Crystal record: TiNbMo5 (Fmm2)

TiNbMo5 was built from TiTaMo5 (Fmm2; itself made from Mo by substitution) by replacing Ta by Nb.

r2SCAN: meta-GGA DFT (our DFT code), gave the structure
HSE06: hybrid DFT (our DFT code), relaxed for itself
PBEsol: plane-wave DFT (our DFT code), relaxed for itself
MACE-MPA-0: machine-learned potential, relaxed for itself

Computing times, on virtual CPUs of a shared AMD EPYC server
Method | k-points | One run
r2SCAN (our DFT code) | 14×14×14 | 5.2 min on 6 CPUs
r2SCAN (VASP) | 14×14×14 | not given
PBEsol (our DFT code) | 14×14×14 | 4 min on 2 CPUs
r2SCAN+SOC (our DFT code) | 14×14×14 | 2.6 min on 8 CPUs
HSE06 (our DFT code) | 11×11×11 | 74 s on 16 CPUs
MACE-MPA-0 | n/a | under 1 s on 1 CPU
PBEsol+DMFT (w2dynamics) | 14×14×14 | not given
One run is the wall time to compute the 7-atom cell from scratch, at fixed geometry with those k-points, plus any analysis of its bands, orbitals and charges, which differs between methods. DMFT's k-points and times are for primitive cells, which can have fewer atoms, and one run covers its bands and all the iterations of its loop.

HSE06 tends to make a metal's bands too wide and its moments too large, so a GGA is often nearer to measurement. The density of states is a broadened average over interpolated bands, and can be 20% or more from the value at the Fermi level itself.

{"space_group": "Fmm2 (No. 42)", "abc_angstrom": [3.171, 4.521, 31.193], "angles": [90, 90, 90], "sites": [["Ti", "4a", 0, 0, 0.1439], ["Mo", "4a", 0, 0, 0.5735], ["Mo", "4a", 0, 0, 0.7153], ["Mo", "4a", 0, 0, 0.2852], ["Mo", "4a", 0, 0, 0.8559], ["Mo", "4a", 0, 0, 0.4262], ["Nb", "4a", 0, 0, 0]]}

At 0 K, MACE-MPA-0 finds no imaginary vibration in a supercell of 28 atoms.

Method | Formation energy (eV/atom) | Volume per atom (Å³) | Bulk modulus (GPa) | Density of states at E_F (states/eV per atom)
r2SCAN | −0.051 | 15.97 | n/a | 0.76
HSE06 | −0.035 | 15.76 | n/a | 0.61
PBEsol | −0.059 | 15.61 | n/a | 0.79
MACE-MPA-0 | −0.063 | 16.11 | 251 | n/a

It has no band gap in r2SCAN, and the states at the Fermi level are mainly Mo d and Ti d. It has none in HSE06 either. Dynamical mean-field theory (PBEsol+DMFT in w2dynamics; U = 3.2 eV and J = 0.53 eV on Mo d; U = 3 eV and J = 0.48 eV on Nb d; U = 3.7 eV and J = 0.57 eV on Ti d) describes the paramagnet at 600 K. Such results depend on U and J. The paramagnet is a Fermi liquid. It has a mass enhancement of 1.1 and no large unscreened d moment.